Relaxed structures from a DFT study of Si on O's site in Ga2O3 (C2/m)

They can include metastable forms and reference structures, such as a clean host or a free molecule. Learned potentials proposed many of the starting structures, and made any amorphous part.

A periodic cell (Ga64O95Si), relaxed in r2SCAN:
160
Lattice="0 -12.1589 0 10.8679 0 5.6456 -2.7772 -6.0795 11.2817" pbc="T T T"
O -0.269 -10.63 1.374
O -0.256 -7.582 1.377
O -0.258 -4.565 1.377
O -0.269 -1.517 1.374
Ga 0.722 -12.152 1.671
Ga 0.728 -9.107 1.659
Ga 0.746 -6.073 1.667
Ga 0.728 -3.041 1.657
O 3.509 -10.591 2.192
O 3.53 -7.573 2.182
O 3.53 -4.572 2.183
O 3.508 -1.557 2.192
O 1.167 -9.106 3.44
O 1.199 -6.076 3.447
O 1.165 -3.046 3.44
O 1.149 -12.155 3.451
Ga 4.002 -10.524 3.974
Ga 4.01 -7.544 3.957
Ga 4.01 -4.602 3.957
Ga 3.999 -1.622 3.974
O 5.061 -8.995 4.196
O 5.059 -3.15 4.203
Ga 7.307 -12.151 4.309
O 5.05 -6.073 4.259
Ga 0.775 -13.69 4.589
Ga 0.778 -10.621 4.589
Ga 6.956 -9.079 4.614
Ga 0.817 -7.59 4.606
Ga 6.964 -6.073 4.61
Ga 0.818 -4.562 4.606
Ga 6.956 -3.064 4.613
Si 5.173 -12.153 4.913
O 2.603 -13.73 5.311
O 8.928 -12.149 5.272
O 2.604 -10.58 5.309
O 8.889 -9.072 5.303
O 2.699 -7.587 5.289
O 8.869 -6.073 5.301
O 2.698 -4.563 5.29
O 8.888 -3.074 5.304
O 0.588 -12.153 5.995
O 0.617 -9.089 6.012
O 6.801 -7.551 6.004
O 0.651 -6.075 6.006
O 6.801 -4.596 6.004
O 0.616 -3.06 6.012
O 6.869 -10.392 6.096
O 6.87 -1.758 6.099
Ga 2.43 -12.155 6.625
O 4.703 -12.156 6.646
Ga 8.699 -10.595 6.706
Ga 2.519 -9.113 6.683
Ga 8.701 -7.584 6.691
Ga 2.529 -6.075 6.688
Ga 8.698 -4.569 6.693
Ga 2.517 -3.037 6.685
Ga 8.699 -1.56 6.711
O -1.694 -13.679 7.014
O -1.694 -10.621 7.013
O 4.441 -9.107 7.006
O -1.698 -7.577 7.032
O 4.432 -6.075 7.022
O -1.699 -4.564 7.032
O 4.438 -3.045 7.01
Ga -0.708 -15.202 7.315
Ga 5.539 -13.776 7.335
Ga -0.727 -12.15 7.312
Ga 5.54 -10.536 7.335
Ga -0.707 -9.098 7.314
Ga 5.447 -7.583 7.282
Ga -0.68 -6.07 7.306
Ga 5.448 -4.568 7.281
O 2.263 -13.636 7.835
O 8.307 -12.156 7.82
O 2.267 -10.673 7.834
O 8.365 -9.078 7.879
O 2.181 -7.597 7.852
O 8.328 -6.077 7.858
O 2.179 -4.553 7.852
O 8.366 -3.076 7.881
O -0.166 -15.186 9.069
O 5.903 -13.659 9.1
O -0.18 -12.151 9.06
O 5.903 -10.65 9.099
O -0.167 -9.117 9.068
O 5.91 -7.599 9.063
O -0.197 -6.072 9.08
O 5.912 -4.552 9.063
Ga 2.667 -13.674 9.623
Ga 8.756 -12.157 9.603
Ga 2.666 -10.638 9.623
Ga 8.791 -9.097 9.647
Ga 2.657 -7.593 9.622
Ga 8.783 -6.079 9.629
Ga 2.656 -4.559 9.622
Ga 8.793 -3.059 9.65
O -2.433 -16.684 9.896
O 3.655 -15.197 9.904
O 9.751 -13.673 9.915
O 3.675 -12.155 9.868
O 9.752 -10.64 9.914
O 3.654 -9.114 9.904
O -2.435 -7.618 9.895
O 9.784 -7.583 9.946
O 9.785 -4.574 9.946
O 3.646 -6.075 9.955
Ga -0.535 -16.703 10.238
Ga 5.557 -15.207 10.246
Ga -0.56 -13.668 10.222
Ga -0.561 -10.636 10.223
Ga 5.555 -9.103 10.246
Ga -0.536 -7.6 10.237
Ga 5.568 -6.075 10.219
Ga 5.552 -12.154 10.286
O 1.338 -16.722 10.944
O 7.435 -15.201 10.93
O 1.331 -13.668 10.918
O 7.438 -12.154 10.929
O 1.332 -10.637 10.918
O 7.434 -9.107 10.929
O 1.339 -7.584 10.944
O 7.439 -6.075 10.931
O -0.73 -15.181 11.614
O 5.382 -13.678 11.647
O -0.727 -12.152 11.607
O 5.382 -10.628 11.647
O -0.73 -9.124 11.614
O 5.382 -7.586 11.623
O -0.731 -6.073 11.634
O 5.382 -4.563 11.624
Ga 1.145 -15.178 12.321
Ga 7.273 -13.673 12.335
Ga 1.152 -12.151 12.308
Ga 7.273 -10.629 12.333
Ga 1.146 -9.127 12.32
Ga 7.268 -7.589 12.335
Ga 7.267 -4.554 12.336
Ga 1.128 -6.074 12.374
O 3.051 -15.175 12.647
O 3.062 -12.151 12.649
O 3.052 -9.127 12.649
O 3.041 -6.073 12.836
Ga 4.056 -16.681 12.931
Ga 4.058 -7.622 12.931
Ga 4.058 -13.666 12.975
Ga 4.059 -10.635 12.976
O 6.945 -15.187 13.479
O 6.922 -12.15 13.485
O 6.944 -9.115 13.478
O 6.914 -6.072 13.504
O 4.733 -16.578 14.638
O 4.735 -7.725 14.638
O 4.582 -13.65 14.726
O 4.581 -10.653 14.727
Ga 7.511 -6.071 15.247
Ga 7.401 -15.18 15.256
Ga 7.4 -12.15 15.26
Ga 7.398 -9.122 15.255
O 8.413 -13.664 15.522
O 8.412 -10.637 15.521

A periodic cell (Ga64O95Si, charge +2), relaxed in r2SCAN:
160
Lattice="0 -12.1589 0 10.8679 0 5.6456 -2.7772 -6.0795 11.2817" pbc="T T T"
O -0.242 -10.647 1.361
O -0.302 -7.616 1.365
O -0.303 -4.556 1.365
O -0.237 -1.531 1.363
Ga 0.69 -6.086 1.647
Ga 0.762 -12.166 1.66
Ga 0.737 -9.115 1.653
Ga 0.742 -3.062 1.653
O 3.562 -10.656 2.168
O 3.581 -7.614 2.22
O 3.585 -4.567 2.221
O 3.564 -1.527 2.168
O 1.195 -12.17 3.441
O 1.185 -9.126 3.429
O 1.177 -6.086 3.416
O 1.194 -3.051 3.429
Ga 4.019 -10.881 3.945
Ga 4.016 -1.302 3.946
Ga 4.081 -7.677 3.985
Ga 4.079 -4.508 3.987
O 5.045 -9.278 4.235
O 5.038 -2.903 4.242
O 5.031 -6.092 4.273
Ga 6.941 -9.105 4.537
Ga 6.937 -3.069 4.535
Ga 0.805 -13.701 4.579
Ga 0.806 -10.638 4.579
Ga 0.837 -7.604 4.57
Ga 6.937 -6.088 4.605
Ga 0.837 -4.569 4.574
O 9.004 -12.178 5.23
O 2.695 -13.676 5.304
O 2.695 -10.658 5.297
O 8.795 -9.197 5.285
O 2.729 -7.625 5.275
O 8.828 -6.087 5.3
O 2.731 -4.554 5.28
O 8.798 -2.989 5.281
Si 6.062 -12.16 5.501
O 0.607 -12.166 5.988
O 0.653 -9.135 5.992
O 6.783 -7.634 5.979
O 0.678 -6.091 5.967
O 6.779 -4.54 5.979
O 0.652 -3.049 5.99
O 6.682 -10.69 6.149
O 6.691 -1.484 6.128
Ga 2.437 -12.172 6.626
O 4.77 -12.177 6.732
Ga 8.741 -10.635 6.707
Ga 2.531 -9.123 6.654
Ga 8.661 -7.602 6.705
Ga 2.558 -6.09 6.656
Ga 8.659 -4.567 6.702
Ga 2.53 -3.057 6.665
Ga 8.752 -1.533 6.691
O -1.667 -13.703 7.01
O -1.667 -10.64 7.015
O 4.441 -9.07 7.003
O -1.67 -7.591 7.045
O 4.457 -6.093 7.029
O -1.676 -4.594 7.036
O 4.441 -3.104 7.023
Ga -0.681 -15.223 7.302
Ga -0.711 -12.173 7.309
Ga -0.677 -9.121 7.305
Ga 5.479 -7.582 7.309
Ga -0.63 -6.092 7.285
Ga 5.474 -4.602 7.309
Ga 5.409 -13.832 7.513
Ga 5.363 -10.518 7.522
O 2.326 -13.658 7.835
O 8.348 -12.169 7.806
O 2.365 -10.687 7.829
O 8.303 -9.137 7.846
O 2.178 -7.604 7.825
O 2.181 -4.578 7.828
O 8.294 -3.028 7.838
O 8.286 -6.086 7.863
O -0.14 -15.187 9.057
O -0.19 -12.173 9.066
O -0.13 -9.159 9.058
O 5.967 -7.621 9.073
O -0.194 -6.092 9.067
O 5.965 -4.564 9.073
O 5.977 -13.677 9.185
O 5.966 -10.663 9.18
Ga 2.669 -13.69 9.647
Ga 8.775 -12.172 9.614
Ga 2.671 -10.656 9.649
Ga 8.787 -9.125 9.628
Ga 2.685 -7.61 9.582
Ga 8.792 -6.091 9.64
Ga 2.684 -4.57 9.586
Ga 8.782 -3.058 9.62
O -2.383 -16.666 9.904
O 3.69 -15.211 9.891
O 9.775 -13.691 9.881
O 3.709 -12.174 9.859
O 9.775 -10.653 9.883
O 3.691 -9.131 9.884
O -2.381 -7.685 9.904
O 9.787 -7.61 9.914
O 3.676 -6.09 9.937
O 9.786 -4.57 9.905
Ga -0.486 -16.705 10.216
Ga -0.557 -13.685 10.225
Ga -0.555 -10.66 10.229
Ga -0.483 -7.639 10.213
Ga 5.6 -6.093 10.21
Ga 5.592 -15.233 10.286
Ga 5.592 -9.109 10.289
Ga 5.572 -12.171 10.36
O 1.368 -16.734 10.917
O 7.466 -15.219 10.946
O 1.325 -13.674 10.924
O 1.329 -10.67 10.925
O 7.466 -9.122 10.949
O 1.371 -7.606 10.915
O 7.472 -12.17 10.955
O 7.463 -6.093 10.978
O -0.712 -15.195 11.623
O -0.736 -12.169 11.636
O -0.709 -9.148 11.62
O 5.417 -7.597 11.608
O -0.72 -6.091 11.597
O 5.416 -4.586 11.606
O 5.412 -13.699 11.682
O 5.406 -10.643 11.681
Ga 1.136 -15.193 12.334
Ga 1.138 -12.169 12.349
Ga 1.137 -9.149 12.332
Ga 1.144 -6.091 12.293
Ga 7.308 -13.693 12.354
Ga 7.307 -10.65 12.356
Ga 7.299 -7.611 12.358
Ga 7.293 -4.575 12.357
O 3.034 -15.159 12.604
O 3.058 -12.17 12.621
O 3.034 -9.178 12.599
Ga 4.011 -16.667 12.797
Ga 4.008 -7.667 12.795
O 3.063 -6.088 12.784
Ga 4.052 -13.67 12.951
Ga 4.048 -10.668 12.951
O 6.972 -15.211 13.491
O 6.935 -12.172 13.505
O 6.965 -9.133 13.493
O 6.861 -6.092 13.598
O 4.718 -16.515 14.497
O 4.704 -7.815 14.5
O 4.519 -13.665 14.718
O 4.515 -10.67 14.717
Ga 4.864 -6.085 15.143
Ga 7.39 -15.211 15.271
Ga 7.4 -12.175 15.279
Ga 7.394 -9.141 15.271
Ga 7.681 -6.096 15.281
O 8.392 -13.697 15.567
O 8.395 -10.654 15.564

A periodic cell (Ga64O95Si, charge +4), relaxed in r2SCAN:
160
Lattice="0 -12.1589 0 10.8679 0 5.6456 -2.7772 -6.0795 11.2817" pbc="T T T"
O -0.303 -10.693 1.413
O -0.315 -4.492 1.404
O -0.022 -1.524 1.51
Ga 0.888 -12.089 1.73
Ga 0.672 -9.112 1.651
Ga 0.661 -6.071 1.656
Ga 0.896 -3.112 1.732
O 3.625 -1.48 2.099
O 3.537 -10.661 2.165
O 3.573 -7.58 2.226
O 3.601 -4.48 2.222
O 1.177 -9.13 3.416
O 1.178 -6.073 3.419
Ga 4.743 -0.955 3.423
O 1.288 -12.167 3.506
O 1.289 -3.064 3.512
Ga 4.014 -10.743 3.954
Ga 4.064 -7.579 3.986
Ga 3.963 -4.421 4.005
O -1.034 -13.693 4.227
O 5.011 -9.177 4.255
O 4.995 -5.976 4.284
O 4.919 -2.738 4.467
Ga 0.878 -13.696 4.603
Ga 7.112 -12.074 4.598
Ga 0.855 -10.632 4.606
Ga 6.904 -9.084 4.571
Ga 0.84 -7.609 4.567
Ga 6.898 -6.07 4.572
Ga 0.827 -4.591 4.619
Ga 6.936 -3.061 4.59
O 8.827 -2.964 5.246
O 8.903 -12.241 5.267
O 2.727 -10.666 5.308
O 8.79 -9.156 5.282
O 2.721 -7.61 5.281
O 8.791 -6.045 5.268
O 2.7 -4.553 5.351
O 2.926 -13.739 5.494
O 0.652 -12.214 5.996
O 6.781 -10.771 5.999
O 0.665 -9.145 5.979
O 6.758 -7.603 5.973
O 0.652 -6.093 5.978
O 6.768 -4.461 6.01
O 0.616 -3.03 6.004
Si 4.579 -1.729 5.959
O 6.373 -1.526 5.977
Ga 9.2 -1.545 6.483
Ga 8.667 -4.594 6.646
Ga 8.682 -10.603 6.689
Ga 2.565 -9.146 6.659
Ga 8.63 -7.598 6.684
Ga 2.554 -6.116 6.667
O 4.449 -12.379 6.799
Ga 2.451 -12.185 6.771
Ga 2.374 -3.099 6.835
O -1.717 -13.681 6.988
O -1.684 -10.654 6.988
O 4.475 -9.205 6.999
O -1.688 -7.624 7.016
O 10.527 -7.594 7.007
O 4.46 -6.093 7.037
O -1.698 -4.578 6.988
O 4.41 -2.986 7.021
Ga -0.744 -15.199 7.313
Ga -0.705 -12.182 7.312
Ga 5.37 -10.791 7.264
Ga -0.669 -9.141 7.279
Ga 5.427 -7.65 7.289
Ga -0.685 -6.094 7.271
Ga 5.411 -4.549 7.312
Ga 6.897 -13.664 7.776
O 8.277 -12.333 7.823
O 8.283 -9.143 7.842
O 2.209 -7.633 7.816
O 8.281 -6.053 7.829
O 8.267 -2.854 7.814
O 2.083 -13.703 7.929
O 2.221 -10.654 7.859
O 2.159 -4.639 7.89
O 5.898 -10.741 9.017
O 5.944 -7.627 9.044
O -0.231 -15.193 9.068
O -0.227 -12.167 9.081
O -0.233 -9.141 9.06
O -0.273 -6.085 9.055
O 5.923 -4.533 9.063
O 5.836 -13.697 9.162
Ga 2.661 -10.651 9.641
Ga 8.807 -9.129 9.611
Ga 2.695 -7.621 9.571
Ga 8.792 -6.094 9.599
Ga 2.674 -4.592 9.644
Ga 2.637 -13.699 9.673
Ga 8.84 -12.171 9.693
Ga 8.825 -3.045 9.682
O 9.793 -4.564 9.849
O 3.641 -15.222 9.916
O 3.642 -12.179 9.894
O 9.813 -10.655 9.853
O 3.677 -9.139 9.921
O 9.787 -7.607 9.894
O 3.673 -6.106 9.968
Ga -0.578 -16.702 10.203
Ga -0.584 -13.679 10.246
Ga -0.564 -10.654 10.232
Ga 5.59 -9.166 10.159
Ga -0.554 -7.616 10.197
Ga 5.594 -6.095 10.18
Ga 5.518 -15.234 10.295
Ga 5.514 -12.164 10.296
O 1.317 -16.71 10.905
O 7.441 -15.205 10.916
O 7.445 -12.179 10.912
O 1.331 -10.641 10.939
O 7.452 -9.16 10.893
O 1.342 -7.593 10.851
O 7.457 -6.081 10.904
O 1.292 -13.678 10.963
O -0.766 -15.201 11.634
O 5.391 -10.646 11.613
O -0.691 -9.129 11.61
O 5.444 -7.608 11.576
O -0.735 -6.063 11.576
O 5.382 -4.587 11.634
O 5.37 -13.693 11.656
O -0.756 -12.135 11.655
Ga 1.137 -6.049 12.168
Ga 1.117 -15.177 12.347
Ga 7.246 -13.689 12.342
Ga 7.279 -10.653 12.307
Ga 1.193 -9.108 12.259
Ga 7.306 -7.619 12.269
Ga 7.269 -4.58 12.315
Ga 1.128 -12.143 12.361
O 3.037 -15.206 12.663
O 3.046 -12.146 12.656
O 3.085 -9.093 12.704
Ga 4.136 -7.603 12.821
O 3.034 -6.105 12.786
Ga 4.047 -16.704 12.925
Ga 4.018 -13.675 12.94
Ga 4.057 -10.644 12.918
O 6.888 -15.223 13.479
O 6.878 -12.151 13.478
O 6.861 -9.114 13.457
O 6.877 -6.118 13.468
O 4.518 -16.708 14.713
O 4.492 -13.658 14.714
O 4.466 -10.592 14.72
O 4.214 -7.529 14.735
Ga 7.362 -15.194 15.25
Ga 7.372 -12.172 15.244
Ga 7.44 -9.151 15.181
Ga 7.504 -6.08 15.174
O 8.371 -16.698 15.564
O 8.361 -13.684 15.552
O 8.373 -10.661 15.568
O 8.366 -7.629 15.627

A periodic cell (Ga64O95Si, charge +1, atomic moments summing to 0.7 μB), relaxed in r2SCAN:
160
Lattice="0 -12.1589 0 10.8679 0 5.6456 -2.7772 -6.0795 11.2817" pbc="T T T"
O -0.291 -10.638 1.357
O -0.303 -7.601 1.371
O -0.303 -4.55 1.371
O -0.291 -1.515 1.358
Ga 0.711 -12.155 1.66
Ga 0.705 -9.116 1.654
Ga 0.696 -6.075 1.654
Ga 0.705 -3.035 1.656
O 3.604 -10.643 2.241
O 3.551 -7.588 2.207
O 3.554 -4.572 2.21
O 3.604 -1.515 2.243
O 1.17 -12.159 3.433
O 1.172 -9.116 3.427
O 1.174 -6.078 3.427
O 1.175 -3.042 3.428
Ga 7.539 -12.158 3.923
Ga 4.111 -10.724 4.028
Ga 4.045 -7.602 3.975
Ga 4.045 -4.557 3.978
Ga 4.113 -1.427 4.03
O 5.073 -9.102 4.215
O 5.067 -3.052 4.223
O 5.046 -6.08 4.266
Ga 6.953 -9.094 4.548
Ga 0.814 -13.686 4.578
Ga 0.814 -10.632 4.577
Ga 0.825 -7.599 4.583
Ga 6.954 -6.078 4.602
Ga 0.825 -4.558 4.585
Ga 6.948 -3.061 4.551
O 8.969 -12.162 5.215
Si 5.738 -12.14 5.233
O 2.682 -13.685 5.301
O 2.68 -10.627 5.295
O 8.809 -9.162 5.291
O 2.711 -7.601 5.283
O 8.845 -6.078 5.304
O 2.712 -4.556 5.286
O 8.812 -3.002 5.288
O 0.628 -12.156 5.986
O 0.648 -9.115 5.998
O 6.79 -7.602 5.986
O 0.663 -6.08 5.981
O 6.787 -4.555 5.986
O 0.646 -3.043 5.996
O 6.664 -10.666 6.055
O 6.68 -1.502 6.05
Ga 2.479 -12.16 6.627
O 4.705 -12.16 6.747
Ga 8.672 -10.645 6.669
Ga 2.526 -9.114 6.671
Ga 8.662 -7.596 6.701
Ga 2.538 -6.078 6.675
Ga 8.66 -4.561 6.699
Ga 2.523 -3.039 6.677
Ga 8.674 -1.515 6.663
O -1.658 -13.681 7.004
O -1.657 -10.629 7.009
O 4.436 -9.076 7.013
O -1.664 -7.581 7.036
O 4.442 -6.08 7.02
O -1.667 -4.577 7.027
O 4.433 -3.075 7.026
Ga -0.683 -15.205 7.31
Ga -0.689 -12.156 7.304
Ga -0.675 -9.107 7.317
Ga 5.464 -7.574 7.293
Ga -0.641 -6.078 7.307
Ga 5.457 -4.581 7.291
Ga 5.457 -13.799 7.447
Ga 5.434 -10.52 7.456
O 2.289 -13.644 7.84
O 8.306 -12.16 7.806
O 2.314 -10.674 7.835
O 8.282 -9.136 7.836
O 2.172 -7.596 7.845
O 2.173 -4.562 7.845
O 8.278 -3.022 7.835
O 8.294 -6.079 7.861
O -0.154 -15.185 9.071
O -0.197 -12.159 9.071
O -0.145 -9.135 9.077
O 5.944 -7.607 9.062
O -0.194 -6.08 9.09
O 5.943 -4.557 9.061
O 5.94 -13.667 9.157
O 5.944 -10.651 9.157
Ga 2.664 -13.68 9.643
Ga 8.78 -12.163 9.597
Ga 2.662 -10.644 9.644
Ga 8.784 -9.123 9.611
Ga 2.668 -7.602 9.61
Ga 8.791 -6.083 9.633
Ga 2.667 -4.562 9.61
Ga 8.783 -3.045 9.608
O -2.4 -16.668 9.907
O 3.673 -15.203 9.903
O 9.775 -13.681 9.883
O 3.691 -12.161 9.872
O 9.775 -10.645 9.884
O 3.675 -9.12 9.898
O -2.399 -7.659 9.909
O 9.781 -7.606 9.906
O 3.662 -6.081 9.942
O 9.782 -4.56 9.901
Ga -0.502 -16.7 10.244
Ga -0.562 -13.676 10.228
Ga -0.562 -10.644 10.235
Ga -0.501 -7.617 10.247
Ga 5.589 -6.082 10.204
Ga 5.582 -15.22 10.267
Ga 5.564 -12.159 10.337
Ga 5.581 -9.101 10.271
O 7.462 -15.205 10.927
O 1.319 -13.669 10.928
O 7.468 -12.159 10.936
O 1.321 -10.651 10.929
O 7.463 -9.115 10.931
O 1.357 -16.724 10.952
O 1.358 -7.592 10.953
O 7.46 -6.083 10.952
O -0.719 -15.199 11.643
O -0.746 -12.16 11.627
O -0.718 -9.119 11.645
O 5.415 -7.591 11.599
O -0.719 -6.079 11.643
O 5.417 -4.572 11.599
O 5.409 -13.686 11.67
O 5.406 -10.635 11.671
Ga 7.313 -13.677 12.336
Ga 1.141 -12.158 12.329
Ga 7.314 -10.64 12.339
Ga 7.303 -7.602 12.339
Ga 7.299 -4.563 12.338
Ga 1.138 -15.191 12.358
Ga 1.135 -9.127 12.363
Ga 1.147 -6.08 12.365
O 3.043 -15.15 12.618
O 3.06 -12.161 12.64
O 3.041 -9.165 12.615
Ga 4.036 -16.655 12.826
Ga 4.035 -7.66 12.826
O 3.084 -6.078 12.791
Ga 4.067 -13.66 12.965
Ga 4.061 -10.657 12.963
O 6.998 -15.194 13.474
O 6.95 -12.159 13.492
O 6.991 -9.127 13.477
O 6.908 -6.082 13.546
O 4.788 -16.488 14.502
O 4.779 -7.826 14.504
O 4.576 -13.647 14.719
O 4.567 -10.668 14.718
Ga 7.382 -15.205 15.262
Ga 7.4 -12.164 15.271
Ga 7.385 -9.126 15.262
Ga 7.63 -6.085 15.261
O 8.389 -13.69 15.562
O 8.393 -10.637 15.561

A periodic cell (Ga64O95Si, charge +3, atomic moments summing to 0.7 μB), relaxed in r2SCAN:
160
Lattice="0 -12.1589 0 10.8679 0 5.6456 -2.7772 -6.0795 11.2817" pbc="T T T"
O -0.238 -10.653 1.371
O -0.311 -7.621 1.384
O -0.311 -4.552 1.385
O -0.235 -1.523 1.377
Ga 0.774 -12.165 1.694
Ga 0.735 -9.114 1.671
Ga 0.684 -6.086 1.662
Ga 0.739 -3.061 1.673
O 3.585 -10.667 2.199
O 3.565 -7.608 2.238
O 3.568 -4.578 2.239
O 3.583 -1.52 2.197
O 1.185 -9.132 3.45
O 1.163 -6.087 3.436
O 1.206 -12.171 3.47
O 1.193 -3.045 3.451
Ga 4.021 -10.79 3.969
Ga 4.062 -7.647 4.001
Ga 4.06 -4.54 4.003
Ga 4.01 -1.401 3.968
O 5.036 -9.228 4.261
O 5.039 -6.093 4.293
O 5.03 -2.958 4.267
Ga 0.786 -13.698 4.601
Ga 0.795 -10.642 4.6
Ga 6.933 -9.103 4.565
Ga 0.829 -7.608 4.589
Ga 6.944 -6.093 4.621
Ga 0.826 -4.569 4.592
Ga 6.928 -3.08 4.565
O 9.024 -12.177 5.239
O 2.71 -13.665 5.316
O 2.712 -10.674 5.311
O 8.79 -9.216 5.29
O 2.72 -7.622 5.299
O 8.827 -6.088 5.326
O 2.72 -4.557 5.303
O 8.791 -2.969 5.288
Si 5.967 -12.164 5.42
O 0.608 -12.169 6.003
O 6.67 -10.732 6.04
O 0.653 -9.142 6.009
O 6.786 -7.636 6.004
O 0.663 -6.091 5.99
O 6.781 -4.54 6.003
O 0.65 -3.042 6.007
O 6.669 -1.441 6.032
Ga 2.439 -12.172 6.658
O 4.761 -12.169 6.742
Ga 8.751 -10.639 6.708
Ga 2.536 -9.119 6.682
Ga 8.654 -7.6 6.734
Ga 2.55 -6.088 6.679
Ga 8.653 -4.572 6.729
Ga 2.532 -3.056 6.689
Ga 8.759 -1.531 6.698
O -1.677 -13.708 7.028
O -1.676 -10.634 7.03
O 4.457 -9.08 7.025
O 4.454 -6.089 7.049
O 4.454 -3.092 7.04
O -1.692 -7.59 7.088
O -1.695 -4.598 7.081
Ga -0.682 -15.225 7.323
Ga -0.719 -12.171 7.32
Ga -0.677 -9.119 7.326
Ga 5.475 -7.577 7.333
Ga -0.639 -6.093 7.311
Ga 5.472 -4.599 7.335
Ga 5.435 -13.815 7.496
Ga 5.416 -10.523 7.501
O 2.315 -13.659 7.848
O 8.319 -12.168 7.794
O 2.344 -10.679 7.843
O 8.277 -9.155 7.848
O 2.179 -7.605 7.848
O 2.178 -4.575 7.849
O 8.265 -3.014 7.841
O 8.278 -6.086 7.896
O -0.127 -15.179 9.073
O -0.194 -12.171 9.075
O -0.121 -9.167 9.076
O 5.966 -7.611 9.101
O -0.216 -6.093 9.098
O 5.965 -4.566 9.103
O 5.984 -13.677 9.178
O 5.983 -10.66 9.176
Ga 8.752 -12.17 9.609
Ga 8.775 -9.129 9.633
Ga 2.689 -7.611 9.602
Ga 2.686 -4.566 9.603
Ga 8.763 -3.05 9.627
Ga 2.667 -13.683 9.662
Ga 2.669 -10.652 9.66
Ga 8.784 -6.086 9.677
O -2.357 -16.63 9.928
O 3.688 -15.205 9.914
O 9.759 -13.685 9.88
O 3.712 -12.169 9.859
O 9.764 -10.657 9.881
O 3.691 -9.13 9.908
O -2.356 -7.716 9.934
O 9.771 -7.614 9.938
O 9.77 -4.559 9.93
O 3.674 -6.088 9.952
Ga -0.461 -16.688 10.24
Ga -0.555 -13.678 10.238
Ga -0.556 -10.667 10.242
Ga -0.459 -7.655 10.238
Ga 5.588 -6.089 10.241
Ga 5.584 -15.225 10.298
Ga 5.587 -9.113 10.297
Ga 5.572 -12.168 10.358
O 1.376 -16.728 10.942
O 1.325 -13.668 10.941
O 1.328 -10.674 10.94
O 1.377 -7.612 10.94
O 7.456 -15.22 10.965
O 7.466 -12.169 10.966
O 7.46 -9.119 10.966
O 7.457 -6.09 11.041
O -0.704 -15.195 11.648
O -0.744 -12.17 11.649
O -0.703 -9.149 11.648
O 5.408 -7.593 11.647
O -0.718 -6.088 11.623
O 5.408 -4.588 11.648
O 5.407 -13.697 11.685
O 5.406 -10.641 11.684
Ga 1.134 -9.168 12.35
Ga 1.145 -6.093 12.302
Ga 1.134 -15.179 12.351
Ga 7.299 -13.689 12.369
Ga 1.138 -12.172 12.359
Ga 7.3 -10.651 12.369
Ga 7.289 -7.63 12.365
Ga 7.287 -4.551 12.366
O 3.025 -15.142 12.63
O 3.06 -12.171 12.643
O 3.025 -9.199 12.626
Ga 3.966 -16.666 12.798
Ga 3.966 -7.673 12.796
O 3.044 -6.09 12.751
Ga 4.063 -13.664 12.972
Ga 4.062 -10.676 12.971
O 6.933 -15.214 13.517
O 6.923 -12.17 13.52
O 6.929 -9.126 13.517
O 6.799 -6.094 13.736
O 4.584 -16.574 14.546
O 4.571 -7.765 14.548
O 4.533 -13.674 14.738
O 4.529 -10.668 14.738
Ga 5.173 -6.092 14.97
Ga 7.389 -15.194 15.291
Ga 7.394 -12.171 15.295
Ga 7.391 -9.15 15.287
Ga 7.8 -6.094 15.372
O 8.392 -13.689 15.582
O 8.393 -10.654 15.579

A periodic cell (Ga32O47Si), relaxed in r2SCAN:
80
Lattice="7.5168 1.5199 -5.6385 -6.1282 7.5993 -0.0024 4.7396 7.5993 5.6432" pbc="T T T"
O 3.401 6.073 -5.346
Ga 5.344 3.078 -4.553
Ga 5.301 6.074 -4.63
O 7.237 3.068 -4.25
O 1.109 7.584 -4.21
Ga 8.242 4.581 -3.974
Ga 2.124 6.065 -3.997
Ga 2.075 9.129 -3.971
O 4.705 7.526 -3.532
O 4.989 1.511 -3.426
O 4.94 4.577 -3.422
O 2.579 3.019 -2.251
O 2.527 6.063 -2.201
O 9.025 7.448 -2.206
O 2.513 9.105 -2.19
O 2.573 12.147 -2.196
Si 6.683 9.126 -1.971
Ga 5.417 4.489 -1.661
Ga 5.299 7.426 -1.736
Ga 5.286 10.815 -1.74
Ga -0.703 6.061 -1.628
Ga -0.72 9.077 -1.65
O 0.273 4.541 -1.364
O 0.279 10.585 -1.351
O 6.391 12.286 -1.41
O 6.416 5.969 -1.348
O 0.251 7.579 -1.206
Ga 2.181 1.531 -1.082
Ga 2.178 4.535 -1.081
Ga 8.329 6.062 -1.017
Ga 2.175 7.582 -1.047
Ga 8.616 9.125 -0.967
Ga 2.177 10.637 -1.038
O 4.069 4.537 -0.377
O 4.037 7.539 -0.365
O 4.036 10.671 -0.36
O -2.048 6.123 -0.335
O -2.056 9.086 -0.347
O 10.357 9.13 -0.296
O 4.113 13.653 -0.3
O 1.991 3.067 0.29
O -4.185 7.606 0.283
O 2.003 6.08 0.355
O 8.246 7.542 0.388
O 2.022 9.091 0.358
O 8.242 10.696 0.376
O 2.016 12.144 0.37
Ga 3.919 6.074 1.018
Ga -2.378 7.595 1.039
Ga 3.952 9.114 0.984
Ga -2.232 10.645 0.993
Ga 3.937 12.159 1.049
Ga 3.964 15.157 1.096
O 5.895 9.106 1.152
O -0.306 4.597 1.438
O 5.821 6.081 1.372
O -0.316 10.606 1.395
O 5.854 12.149 1.373
Ga 6.852 7.587 1.615
Ga 6.85 10.629 1.615
Ga 0.808 6.02 1.75
Ga 0.809 9.19 1.733
Ga 0.673 12.156 1.662
O -0.361 7.605 1.871
O -2.813 9.187 2.095
O 3.566 4.557 2.155
O 3.586 7.615 2.167
O 3.633 10.624 2.158
O 3.588 13.66 2.248
O 1.486 9.29 3.422
O 1.216 12.181 3.415
O 1.157 15.212 3.397
Ga 4.079 7.63 3.93
Ga -2.169 12.24 3.947
Ga 3.983 10.641 3.952
O 5.04 9.154 4.189
O -1.103 13.703 4.236
Ga 0.786 10.666 4.594
Ga 0.796 13.679 4.555
O 2.738 10.682 5.323
